Triclinic PdGe2TeS4Se from first principles

PdGe2TeS4Se was derived from Pt3TeS4Se (R3; itself made from PtS2 by substitution) by replacing 33.3% of the Pt by Pd in an ordered pattern, then replacing Pt by Ge.

Our DFT code relaxed the cell in r2SCAN+D3(BJ), with our DFT code's soft PAW datasets, plane waves to 500 eV, Gaussian smearing of 0.1 eV. That geometry also served for the hybrid HSE06+D3(BJ) (VASP). A copy was also relaxed with rVV10 (our DFT code).

Computing times, on virtual CPUs of a shared AMD EPYC server
Method | k-points | One run
r2SCAN+D3(BJ) (our DFT code) | 6×6×6 | 3.5 min on 1 CPU
rVV10 (our DFT code) | 6×6×6 | 2.1 min on 1 CPU
r2SCAN (our DFT code) | 6×6×6 | 3.4 min on 1 CPU
HLE17 (VASP) | 6×6×6 | not given
HSE06+D3(BJ) (VASP) | 3×3×3 | not given
PBEsol+DMFT (w2dynamics) | 6×6×6 | not given
One run is the wall time to compute the 9-atom cell from scratch, at fixed geometry with those k-points, plus any analysis of its bands, orbitals and charges, which differs between methods. DMFT's k-points and times are for primitive cells, which can have fewer atoms, and one run covers its bands and all the iterations of its loop.

Spin-orbit coupling is left out of the properties listed below, though the crystal holds Te. The formation energy's elemental references include the S8 molecule.

Triclinic, P1 (No. 1), with a = 6.085 Å, b = 6.087 Å, c = 6.907 Å, α = 64.3°, β = 64.8°, γ = 60.0°
S (0.591, 0.927, 0.229), (0.936, 0.254, 0.233), (0.058, 0.075, 0.789), (0.266, 0.584, 0.228)
Se (0.739, 0.741, 0.762)
Te (0.429, 0.428, 0.723)
Pd (0.671, 0.327, 0.008)
Ge (0.988, 0.671, 0.015), (0.322, 0.993, 0.013)

Property | Method and value
Band gap (eV) | r2SCAN+D3(BJ) gives 0.49, HSE06+D3(BJ) gives 0.86, rVV10 gives 0.10
Formation energy (eV/atom) | r2SCAN+D3(BJ) gives −0.304, rVV10 gives −0.250
Volume per atom (Å³) | r2SCAN+D3(BJ) gives 21.38, rVV10 gives 21.99
Bulk modulus (GPa) | rVV10 gives 38
Shear modulus (GPa) | rVV10 gives 20
Highest phonon at Γ (cm⁻¹) | r2SCAN+D3(BJ) gives 337, rVV10 gives 303

In r2SCAN+D3(BJ) the gap is indirect; the valence edge is mainly S p and Te p. Dynamical mean-field theory (PBEsol+DMFT in w2dynamics; U = 5.1 eV and J = 0.7 eV on Pd d; a static U of 3 eV on S p and 3 eV on Se p and 2 eV on Te p) describes the paramagnet at 600 K. Such results depend on U and J, and a gap is typically 0.6 eV off. The paramagnet is an insulator, whose states are 3% Pd d just below the gap and 17% just above. It has a gap of about 0.5 eV and no large unscreened d moment.

At 0 K, r2SCAN+D3(BJ) finds no imaginary vibration at the zone centre.